Relaxed structures: ScTaO4

Hydrostatic pressure was applied to ScTaO4. The atoms and the lattice relaxed at each pressure.

ScTaO4 (P-4m2), at 1.5 GPa, relaxed in PBEsol (GPAW):
{"group": "P-4m2", "cell": {"a": 3.477, "c": 5.115}, "sites": [["O", "2g", 0, 0.5, 0.3152], ["O", "2g", 0, 0.5, 0.7883], ["Sc", "1a", 0, 0, 0], ["Ta", "1c", 0.5, 0.5, 0.5]]}

ScTaO4 (P-4m2), at 4.5 GPa, relaxed in PBEsol (GPAW):
{"group": "P-4m2", "cell": {"a": 3.465, "c": 5.078}, "sites": [["O", "2g", 0, 0.5, 0.312], ["O", "2g", 0, 0.5, 0.7864], ["Sc", "1a", 0, 0, 0], ["Ta", "1c", 0.5, 0.5, 0.5]]}
